Relaxed structures: In3GaAs4

In In3GaAs4, one Ga atom in 4 was replaced by Si, Fe or Ge. All runs used one cell of 32 atoms, in which the atoms and the lattice relaxed.

Si substituting for Ga in In3GaAs4 (P-43m), 1 in 4, relaxed in PBE (Quantum ESPRESSO):
{"group": "I-43m", "cell": {"a": 12.164}, "sites": [["As", "8c", 0.1164, 0.1164, 0.8836], ["As", "24g", 0.119, 0.3789, 0.6211], ["Ga", "6b", 0, 0, 0.5], ["In", "24g", 0.0027, 0.2492, 0.2492], ["Si", "2a", 0, 0, 0]]}

Fe substituting for Ga in In3GaAs4 (P-43m), 1 in 4, spin-polarized, relaxed in PBE (Quantum ESPRESSO):
{"group": "I-43m", "cell": {"a": 12.138}, "sites": [["As", "8c", 0.1163, 0.1163, 0.8837], ["As", "24g", 0.1198, 0.1198, 0.3793], ["Fe", "2a", 0, 0, 0], ["Ga", "6b", 0, 0, 0.5], ["In", "24g", 0.0016, 0.2493, 0.7507]]}

Ge substituting for Ga in In3GaAs4 (P-43m), 1 in 4, relaxed in PBE (Quantum ESPRESSO):
{"group": "I-43m", "cell": {"a": 12.192}, "sites": [["As", "8c", 0.1215, 0.1215, 0.8785], ["As", "24g", 0.1197, 0.3799, 0.6201], ["Ga", "6b", 0, 0, 0.5], ["Ge", "2a", 0, 0, 0], ["In", "24g", 0.0015, 0.2507, 0.2507]]}
